Crystal record: PtLiGe2 (Pnnm)

This crystal was built from IrCuGe2 (Pmn21; itself made from PtSi by substitution) by replacing Ir by Pt, then replacing Cu by Li.

Method
We optimised the atoms and lattice with plane-wave PBEsol in VASP, keeping the symmetry. For comparison we relaxed it with the machine-learned potential SevenNet-l3i5.

Computing times, on virtual CPUs of a shared server
Method | k-points | One run
PBEsol (VASP) | 11×8×6 | 3.4 min on 2 CPUs
SevenNet-l3i5 | n/a | under 1 s on 1 CPU
One run is the wall time to compute the 8-atom cell from scratch, at fixed geometry with those k-points, plus any analysis of its bands, orbitals and charges, which differs between methods.

A machine-learned potential finds that this structure, once disturbed, distorts and gains at least 23 meV per atom. The density of states is a broadened average over interpolated bands, and can be 20% or more from the value at the Fermi level itself.

Structure
The crystal is orthorhombic (Pnnm). Its primitive cell in POSCAR format:
PtLiGe2
1.0
4.1584 0 0
0 5.0388 0
0 0 6.0045
Li Ge Pt
2 4 2
Direct
0 0.25 0.75
0.5 0.75 0.25
0.5 0.0175 0.8664
0 0.5175 0.1336
0.5 0.4825 0.6336
0 0.9825 0.3664
0.5 0.25 0.25
0 0.75 0.75

Properties
Formation energy (eV/atom): PBEsol gives −0.402, SevenNet-l3i5 gives −0.404
Volume per atom (Å³): PBEsol gives 15.73, SevenNet-l3i5 gives 16.28
Density of states at E_F (states/eV per atom): PBEsol gives 0.33

It has no band gap in PBEsol.

Stability
At 0 K, SevenNet-l3i5 finds it unstable, with imaginary vibration at the zone centre (down to 80i cm⁻¹).